Relaxed structures: RhZn2Ga

In RhZn2Ga, every Rh atom was replaced by Cu or Ru. Each began in the structure of RhZn2Ga, and the atoms and the lattice relaxed within its symmetry.

RhZn2Ga (P63/mmc), relaxed in SOGGA (VASP):
{"group": "P6_3/mmc", "cell": {"a": 4.162, "c": 7.889}, "sites": [["Ga", "2b", 0, 0, 0.25], ["Rh", "2c", "1/3", "2/3", 0.25], ["Zn", "4f", "1/3", "2/3", 0.5758]]}

RhZn2Ga (P63/mmc), relaxed in r2SCAN+SOC (our DFT code):
{"group": "P6_3/mmc", "cell": {"a": 4.179, "c": 7.989}, "sites": [["Ga", "2b", 0, 0, 0.25], ["Rh", "2c", "1/3", "2/3", 0.25], ["Zn", "4f", "1/3", "2/3", 0.5747]]}

RhZn2Ga (P63/mmc), relaxed in HSE06 (our DFT code):
{"group": "P6_3/mmc", "cell": {"a": 4.2, "c": 8.035}, "sites": [["Ga", "2b", 0, 0, 0.25], ["Rh", "2c", "1/3", "2/3", 0.25], ["Zn", "4f", "1/3", "2/3", 0.5747]]}

CuZn2Ga (P63/mmc), relaxed in PBEsol (our DFT code):
{"group": "P6_3/mmc", "cell": {"a": 4.17, "c": 7.573}, "sites": [["Cu", "2c", "1/3", "2/3", 0.25], ["Ga", "2b", 0, 0, 0.25], ["Zn", "4f", "1/3", "2/3", 0.5769]]}

CuZn2Ga (P63/mmc), relaxed in SOGGA (VASP):
{"group": "P6_3/mmc", "cell": {"a": 4.156, "c": 7.544}, "sites": [["Cu", "2c", "1/3", "2/3", 0.25], ["Ga", "2b", 0, 0, 0.25], ["Zn", "4f", "1/3", "2/3", 0.5774]]}

CuZn2Ga (P63/mmc), relaxed in r2SCAN+SOC (our DFT code):
{"group": "P6_3/mmc", "cell": {"a": 4.166, "c": 7.664}, "sites": [["Cu", "2c", "1/3", "2/3", 0.25], ["Ga", "2b", 0, 0, 0.25], ["Zn", "4f", "1/3", "2/3", 0.5769]]}

CuZn2Ga (P63/mmc), relaxed in HSE06 (our DFT code):
{"group": "P6_3/mmc", "cell": {"a": 4.253, "c": 7.687}, "sites": [["Cu", "2c", "1/3", "2/3", 0.25], ["Ga", "2b", 0, 0, 0.25], ["Zn", "4f", "1/3", "2/3", 0.5777]]}

RuZn2Ga (P63/mmc), relaxed in PBEsol (our DFT code):
{"group": "P6_3/mmc", "cell": {"a": 4.191, "c": 7.868}, "sites": [["Ga", "2b", 0, 0, 0.25], ["Ru", "2c", "1/3", "2/3", 0.25], ["Zn", "4f", "1/3", "2/3", 0.5763]]}

RuZn2Ga (P63/mmc), relaxed in SOGGA (VASP):
{"group": "P6_3/mmc", "cell": {"a": 4.187, "c": 7.821}, "sites": [["Ga", "2b", 0, 0, 0.25], ["Ru", "2c", "1/3", "2/3", 0.25], ["Zn", "4f", "1/3", "2/3", 0.5774]]}

RuZn2Ga (P63/mmc), relaxed in r2SCAN+SOC (our DFT code):
{"group": "P6_3/mmc", "cell": {"a": 4.2, "c": 7.937}, "sites": [["Ga", "2b", 0, 0, 0.25], ["Ru", "2c", "1/3", "2/3", 0.25], ["Zn", "4f", "1/3", "2/3", 0.5756]]}

RuZn2Ga (P63/mmc), relaxed in HSE06 (our DFT code):
{"group": "P6_3/mmc", "cell": {"a": 4.21, "c": 8.001}, "sites": [["Ga", "2b", 0, 0, 0.25], ["Ru", "2c", "1/3", "2/3", 0.25], ["Zn", "4f", "1/3", "2/3", 0.575]]}

CuZn2Ga (P63/mmc), held on the lattice of RhZn2Ga, relaxed in r2SCAN (our DFT code):
{"group": "P6_3/mmc", "cell": {"a": 4.18, "c": 7.986}, "sites": [["Cu", "2c", "1/3", "2/3", 0.25], ["Ga", "2b", 0, 0, 0.25], ["Zn", "4f", "1/3", "2/3", 0.5765]]}

CuZn2Ga (P63/mmc), held on the lattice of RhZn2Ga, relaxed in PBEsol (our DFT code):
{"group": "P6_3/mmc", "cell": {"a": 4.168, "c": 7.929}, "sites": [["Cu", "2c", "1/3", "2/3", 0.25], ["Ga", "2b", 0, 0, 0.25], ["Zn", "4f", "1/3", "2/3", 0.5756]]}

CuZn2Ga (P63/mmc), held on the lattice of RhZn2Ga, relaxed in SOGGA (VASP):
{"group": "P6_3/mmc", "cell": {"a": 4.162, "c": 7.888}, "sites": [["Cu", "2c", "1/3", "2/3", 0.25], ["Ga", "2b", 0, 0, 0.25], ["Zn", "4f", "1/3", "2/3", 0.5762]]}

CuZn2Ga (P63/mmc), held on the lattice of RhZn2Ga, relaxed in r2SCAN+SOC (our DFT code):
{"group": "P6_3/mmc", "cell": {"a": 4.18, "c": 7.989}, "sites": [["Cu", "2c", "1/3", "2/3", 0.25], ["Ga", "2b", 0, 0, 0.25], ["Zn", "4f", "1/3", "2/3", 0.5765]]}

CuZn2Ga (P63/mmc), held on the lattice of RhZn2Ga, relaxed in HSE06 (our DFT code):
{"group": "P6_3/mmc", "cell": {"a": 4.2, "c": 8.033}, "sites": [["Cu", "2c", "1/3", "2/3", 0.25], ["Ga", "2b", 0, 0, 0.25], ["Zn", "4f", "1/3", "2/3", 0.5768]]}
